Relaxed structures: Ba2TiSi2O8

Biaxial strain was applied to Ba2TiSi2O8 in the (100) plane. Positive strain is tensile. The atoms and the rest of the lattice relaxed, so that the only stress is the imposed one.

Ba2TiSi2O8 (P4bm), relaxed in LDA (Quantum ESPRESSO):
{"group": "P4bm", "cell": {"a": 8.466, "c": 5.107}, "sites": [["Ba", "4c", 0.1727, 0.6727, 0.992], ["O", "2a", 0, 0, 0.2053], ["O", "2b", 0, 0.5, 0.6304], ["O", "4c", 0.1258, 0.3742, 0.1993], ["O", "8d", 0.0771, 0.2063, 0.6454], ["Si", "4c", 0.1284, 0.3716, 0.5102], ["Ti", "2a", 0, 0, 0.5356]]}

Ba2TiSi2O8 (P4bm), -0.75% biaxial strain in the (100) plane, relaxed in LDA (Quantum ESPRESSO):
{"group": "Pba2", "cell": {"a": 8.401, "b": 8.517, "c": 5.071}, "sites": [["Ba", "4c", 0.1752, 0.3296, 0.0065], ["O", "2a", 0, 0, 0.7973], ["O", "2b", 0, 0.5, 0.3683], ["O", "4c", 0.0774, 0.7937, 0.3569], ["O", "4c", 0.1257, 0.6252, 0.8024], ["O", "4c", 0.206, 0.0767, 0.3515], ["Si", "4c", 0.1284, 0.6284, 0.4896], ["Ti", "2a", 0, 0, 0.4645]]}

Ba2TiSi2O8 (P4bm), -1.5% biaxial strain in the (100) plane, relaxed in LDA (Quantum ESPRESSO):
{"group": "Pba2", "cell": {"a": 8.338, "b": 8.569, "c": 5.033}, "sites": [["Ba", "4c", 0.1775, 0.3317, 0.0047], ["O", "2a", 0, 0, 0.8002], ["O", "2b", 0, 0.5, 0.367], ["O", "4c", 0.0778, 0.7936, 0.3594], ["O", "4c", 0.1257, 0.6244, 0.8042], ["O", "4c", 0.2057, 0.0764, 0.3484], ["Si", "4c", 0.1283, 0.6282, 0.4893], ["Ti", "2a", 0, 0, 0.4648]]}

Ba2TiSi2O8 (P4bm), -2.25% biaxial strain in the (100) plane, relaxed in LDA (Quantum ESPRESSO):
{"group": "Pba2", "cell": {"a": 8.275, "b": 8.62, "c": 4.994}, "sites": [["Ba", "4c", 0.1796, 0.3336, 0.0025], ["O", "2a", 0, 0, 0.8031], ["O", "2b", 0, 0.5, 0.3657], ["O", "4c", 0.0784, 0.7937, 0.3623], ["O", "4c", 0.1257, 0.6237, 0.806], ["O", "4c", 0.2053, 0.0763, 0.3452], ["Si", "4c", 0.1283, 0.6282, 0.489], ["Ti", "2a", 0, 0, 0.465]]}

Ba2TiSi2O8 (P4bm), -2.25% biaxial strain in the (100) plane, other dimensions held, relaxed in LDA (Quantum ESPRESSO):
{"group": "Pba2", "cell": {"a": 8.275, "b": 8.465, "c": 4.994}, "sites": [["Ba", "4c", 0.1764, 0.3302, 0.0029], ["O", "2a", 0, 0, 0.8066], ["O", "2b", 0, 0.5, 0.3645], ["O", "4c", 0.078, 0.7944, 0.3575], ["O", "4c", 0.1254, 0.6238, 0.8058], ["O", "4c", 0.205, 0.0768, 0.347], ["Si", "4c", 0.1286, 0.6283, 0.4894], ["Ti", "2a", 0, 0, 0.4678]]}
